Relaxed structures: Ga4AsSb3

In Ga4AsSb3, every Ga atom was replaced by B, Al or In. Each began in the structure of Ga4AsSb3, and the atoms and the lattice relaxed within its symmetry.

Ga4AsSb3 (P-4m2), relaxed in PBE (VASP):
{"group": "P-4m2", "cell": {"a": 4.324, "c": 12.176}, "sites": [["As", "1c", 0.5, 0.5, 0.5], ["Ga", "2g", 0, 0.5, 0.1293], ["Ga", "2g", 0, 0.5, 0.6125], ["Sb", "1b", 0.5, 0.5, 0], ["Sb", "2e", 0, 0, 0.2582]]}

B4AsSb3 (P-4m2), relaxed in PBE (VASP):
{"group": "P-4m2", "cell": {"a": 3.654, "c": 10.349}, "sites": [["As", "1c", 0.5, 0.5, 0.5], ["B", "2g", 0, 0.5, 0.1292], ["B", "2g", 0, 0.5, 0.6116], ["Sb", "1b", 0.5, 0.5, 0], ["Sb", "2e", 0, 0, 0.2582]]}

In4AsSb3 (P-4m2), relaxed in PBE (VASP):
{"group": "P-4m2", "cell": {"a": 4.62, "c": 13.018}, "sites": [["As", "1c", 0.5, 0.5, 0.5], ["In", "2g", 0, 0.5, 0.1293], ["In", "2g", 0, 0.5, 0.6127], ["Sb", "1b", 0.5, 0.5, 0], ["Sb", "2e", 0, 0, 0.2582]]}

Al4AsSb3 (P-4m2), held on the lattice of Ga4AsSb3, relaxed in PBE (VASP):
{"group": "P-4m2", "cell": {"a": 4.324, "c": 12.176}, "sites": [["Al", "2g", 0, 0.5, 0.1299], ["Al", "2g", 0, 0.5, 0.6109], ["As", "1c", 0.5, 0.5, 0.5], ["Sb", "1b", 0.5, 0.5, 0], ["Sb", "2e", 0, 0, 0.2595]]}
